W2Mo8AlNi (P-1)

W2Mo8AlNi was modelled from WMo4Al (C2/m) by replacing 50% of the Al by Ni in an ordered pattern.

How was it computed?
The geometry is from r2SCAN (our DFT code, 500 eV cutoff) under symmetry constraints. Values from the hybrid HSE06 (our DFT code) and the machine-learned potential SevenNet-l3i5 follow a separate relaxation.

Computing times, on virtual CPUs of a shared AMD EPYC server
Method | k-points | One run
r2SCAN (our DFT code) | 7×6×5 | 2.7 min on 1 CPU
TM (VASP) | 7×6×5 | not given
r2SCAN (our DFT code, second run) | 7×6×5 | 2.2 min on 1 CPU
HSE06 (our DFT code) | 7×6×5 | 1.7 min on 12 CPUs
HISS (our DFT code) | 7×6×5 | 2.1 min on 8 CPUs
SevenNet-l3i5 | n/a | under 1 s on 1 CPU
One run is the wall time to compute the 12-atom cell from scratch, at fixed geometry with those k-points, plus any analysis of its bands, orbitals and charges, which differs between methods.

The properties listed below are for a state with no moment on Ni. HSE06 tends to make a metal's bands too wide and its moments too large, so a GGA is often nearer to measurement. The density of states is a broadened average over interpolated bands, and can be 20% or more from the value at the Fermi level itself.

Where are the atoms?
data_W2Mo8AlNi
_symmetry_space_group_name_H-M 'P-1'
_symmetry_Int_Tables_number 2
_cell_length_a 5.13
_cell_length_b 6.31
_cell_length_c 6.803
_cell_angle_alpha 103.48
_cell_angle_beta 109.63
_cell_angle_gamma 107.9
loop_
_atom_site_label
_atom_site_fract_x
_atom_site_fract_y
_atom_site_fract_z
Ni1 0.5 0 0.5
Al1 0.5 0.5 0.5
Mo1 0.9903 0.0781 0.3325
Mo2 0.0132 0.4174 0.6646
Mo3 0.4982 0.6706 0.1677
Mo4 0.4965 0.1626 0.1648
W1 0.0054 0.2526 0.0049

What does the calculation predict?
Property | r2SCAN | HSE06 | SevenNet-l3i5
Formation energy (eV/atom) | 0.052 | 0.080 | −0.033
Volume per atom (Å³) | 15.24 | 15.07 | 15.57
Bulk modulus (GPa) | 251 | n/a | 232
Density of states within 0.4 eV of E_F (states/eV per atom) | 0.79 | 0.57 | n/a
Shear modulus (GPa) | 103 | n/a | 52
Debye temperature from elasticity (K) | 410 | n/a | 295

It has no band gap in r2SCAN, and the states at the Fermi level are mainly Mo d. It has none in HSE06 or HISS either.

What is known of its stability?
At 0 K, PBEsol in our DFT code finds no imaginary vibration at the zone centre. In r2SCAN it is unstable against its elements.